Relaxed structures: MoRuAl

Films of MoRuAl with (110) faces were cut to different thicknesses. Each has the bulk's composition, and bare surfaces. The in-plane lattice was held at the bulk's, and all atoms relaxed.

MoRuAl (I4mm), relaxed in r2SCAN+SOC:
{"group": "I4mm", "cell": {"a": 2.949, "c": 9.783}, "sites": [["Al", "2a", 0, 0, 0.3212], ["Mo", "2a", 0, 0, 0.0007], ["Ru", "2a", 0, 0, 0.6658]]}

The (110) surface of MoRuAl (I4mm), 4.2 Å film, relaxed in r2SCAN:
6
Lattice="4.1704 0 0 -2.0852 4.8894 0 0 0 15.0773" pbc="T T F"
Al 2.085 3.059 6.341
Ru 0 1.669 6.576
Mo 2.085 0.041 6.663
Mo 0 0.041 8.415
Ru 2.085 1.669 8.501
Al 0 3.059 8.736

The (110) surface of MoRuAl (I4mm), 4.2 Å film, relaxed in PBEsol:
6
Lattice="4.154 0 0 -2.077 4.8745 0 0 0 15.0773" pbc="T T F"
Al 2.077 3.059 6.331
Ru 0 1.66 6.585
Mo 2.077 0.036 6.667
Mo 0 0.036 8.41
Ru 2.077 1.66 8.493
Al 0 3.059 8.746

The (110) surface of MoRuAl (I4mm), 4.2 Å film, relaxed in r2SCAN+SOC:
6
Lattice="4.1706 0 0 -2.0853 4.8913 0 0 0 15.0773" pbc="T T F"
Al 2.085 3.062 6.344
Ru 0 1.668 6.576
Mo 2.085 0.041 6.66
Mo 0 0.041 8.418
Ru 2.085 1.668 8.501
Al 0 3.062 8.734

The (110) surface of MoRuAl (I4mm), 6.2 Å film, relaxed in r2SCAN:
9
Lattice="4.1704 0 0 -2.0852 4.8894 0 0 0 17.1547" pbc="T T F"
Al 2.085 3.113 6.336
Mo 2.085 0.107 6.563
Ru 0 1.572 6.594
Ru 2.085 1.602 8.577
Al 0 3.154 8.577
Mo 2.085 4.856 8.577
Mo 2.085 0.107 10.592
Ru 0 1.572 10.561
Al 2.085 3.113 10.819

The (110) surface of MoRuAl (I4mm), 6.2 Å film, relaxed in PBEsol:
9
Lattice="4.154 0 0 -2.077 4.8745 0 0 0 17.1547" pbc="T T F"
Al 2.077 3.106 6.326
Mo 2.077 0.11 6.573
Ru 0 1.563 6.605
Ru 2.077 1.597 8.577
Al 0 3.151 8.577
Mo 2.077 4.833 8.577
Ru 0 1.563 10.549
Mo 2.077 0.11 10.581
Al 2.077 3.106 10.828

The (110) surface of MoRuAl (I4mm), 6.2 Å film, relaxed in r2SCAN+SOC:
9
Lattice="4.1706 0 0 -2.0853 4.8913 0 0 0 17.1547" pbc="T T F"
Al 2.085 3.114 6.334
Mo 2.085 0.107 6.563
Ru 0 1.572 6.593
Ru 2.085 1.604 8.577
Al 0 3.156 8.577
Mo 2.085 4.858 8.577
Mo 2.085 0.107 10.591
Ru 0 1.572 10.561
Al 2.085 3.114 10.82

The (110) surface of MoRuAl (I4mm), 8.3 Å film, relaxed in r2SCAN:
12
Lattice="4.1704 0 0 -2.0852 4.8894 0 0 0 19.232" pbc="T T F"
Al 2.085 3.117 6.354
Mo 2.085 0.107 6.564
Ru 0 1.551 6.571
Al 0 3.15 8.53
Ru 2.085 1.619 8.588
Mo 2.085 4.883 8.586
Ru 0 1.619 10.644
Mo 0 4.883 10.646
Al 2.085 3.15 10.702
Mo 0 0.107 12.668
Ru 2.085 1.551 12.661
Al 0 3.117 12.878

The (110) surface of MoRuAl (I4mm), 8.3 Å film, relaxed in PBEsol:
12
Lattice="4.154 0 0 -2.077 4.8745 0 0 0 19.232" pbc="T T F"
Al 2.077 3.109 6.347
Mo 2.077 0.109 6.579
Ru 0 1.545 6.589
Al 0 3.146 8.535
Ru 2.077 1.61 8.594
Mo 2.077 4.865 8.59
Ru 0 1.61 10.638
Mo 0 4.865 10.642
Al 2.077 3.146 10.697
Ru 2.077 1.545 12.643
Mo 0 0.109 12.653
Al 0 3.109 12.885

The (110) surface of MoRuAl (I4mm), 8.3 Å film, relaxed in r2SCAN+SOC:
12
Lattice="4.1706 0 0 -2.0853 4.8913 0 0 0 19.232" pbc="T T F"
Al 2.085 3.118 6.355
Mo 2.085 0.107 6.564
Ru 0 1.552 6.572
Al 0 3.152 8.53
Ru 2.085 1.62 8.588
Mo 2.085 4.885 8.586
Ru 0 1.62 10.644
Mo 0 4.885 10.646
Al 2.085 3.152 10.702
Mo 0 0.107 12.668
Ru 2.085 1.552 12.66
Al 0 3.118 12.877

The (110) surface of MoRuAl (I4mm), 10.4 Å film, relaxed in r2SCAN:
15
Lattice="4.1704 0 0 -2.0852 4.8894 0 0 0 21.3094" pbc="T T F"
Al 2.085 3.124 6.366
Mo 2.085 0.12 6.554
Ru 0 1.535 6.565
Al 0 3.151 8.545
Ru 2.085 1.624 8.573
Mo 2.085 4.886 8.59
Ru 0 1.617 10.655
Al 2.085 3.134 10.655
Mo 0 4.882 10.655
Ru 2.085 1.624 12.736
Mo 2.085 4.886 12.719
Al 0 3.151 12.765
Ru 0 1.535 14.744
Mo 2.085 0.12 14.755
Al 2.085 3.124 14.944

The (110) surface of MoRuAl (I4mm), 10.4 Å film, relaxed in PBEsol:
15
Lattice="4.154 0 0 -2.077 4.8745 0 0 0 21.3094" pbc="T T F"
Al 2.077 3.115 6.363
Mo 2.077 0.12 6.573
Ru 0 1.531 6.587
Ru 2.077 1.616 8.584
Al 0 3.147 8.553
Mo 2.077 4.868 8.596
Ru 0 1.606 10.655
Al 2.077 3.13 10.655
Mo 0 4.868 10.655
Ru 2.077 1.616 12.725
Mo 2.077 4.868 12.713
Al 0 3.147 12.757
Mo 2.077 0.12 14.736
Ru 0 1.531 14.722
Al 2.077 3.115 14.946

The (110) surface of MoRuAl (I4mm), 10.4 Å film, relaxed in r2SCAN+SOC:
15
Lattice="4.1706 0 0 -2.0853 4.8913 0 0 0 21.3094" pbc="T T F"
Al 2.085 3.125 6.366
Mo 2.085 0.119 6.554
Ru 0 1.538 6.566
Al 0 3.152 8.545
Ru 2.085 1.625 8.574
Mo 2.085 4.888 8.59
Ru 0 1.617 10.655
Al 2.085 3.135 10.655
Mo 0 4.883 10.655
Ru 2.085 1.625 12.735
Mo 2.085 4.888 12.72
Al 0 3.152 12.764
Ru 0 1.538 14.744
Mo 2.085 0.119 14.755
Al 2.085 3.125 14.943
